Computed properties of Cd3Zn5S5Se3 (Cm)

The starting structure is that of ZnS (P6_3mc), with 3/8 of the Zn replaced by Cd and 3/8 of the S replaced by Se in one ordered arrangement.

PBE: plane-wave DFT (VASP), gave the structure
SevenNet-0: machine-learned potential, relaxed for itself

Computing times, on virtual CPUs of a shared server
Method | k-points | One run
PBE (VASP) | 6×4×6 | 3 min on 8 CPUs
SevenNet-0 | n/a | under 1 s on 1 CPU
One run is the wall time to compute the 16-atom cell from scratch, at fixed geometry with those k-points, plus any analysis of its bands, orbitals and charges, which differs between methods.

The formation energy's elemental references include the S8 molecule.

The crystal is monoclinic (Cm). Its primitive cell in POSCAR format:
Cd3Zn5S5Se3
1.0
-4.0223 0 0
0 -1.7559 -6.82
2.0112 -13.733 0
S Zn Se Cd
5 5 3 3
Direct
0.717 0.599 0.434
0.6033 0.0587 0.2065
0.215 0.1426 0.4299
0.4743 0.8465 0.9485
0.3386 0.3418 0.6773
0.9994 0.6696 0.9989
0.6277 0.704 0.2553
0.1269 0.2041 0.2538
0.248 0.4224 0.496
0.8701 0.4531 0.7401
0.0935 0.5701 0.1871
0.8426 0.8107 0.6852
0.9642 0.3783 0.9284
0.5071 0.1549 0.0142
0.7438 0.9228 0.4875
0.3786 0.9714 0.7572

Property | PBE | SevenNet-0
Band gap (eV) | 1.09 | n/a
Formation energy (eV/atom) | −0.687 | −0.699
Volume per atom (Å³) | 23.55 | 23.61
Bulk modulus (GPa) | n/a | 57
Harmonic-mean electron mass (m_e) | 0.120 | n/a
Harmonic-mean hole mass (m_e) | 0.35 | n/a

In PBE the gap is direct; the valence edge is mainly Se p and S p; the conduction edge is mainly Zn s and S s.

At 0 K, SevenNet-0 finds no imaginary vibration in a supercell of 32 atoms.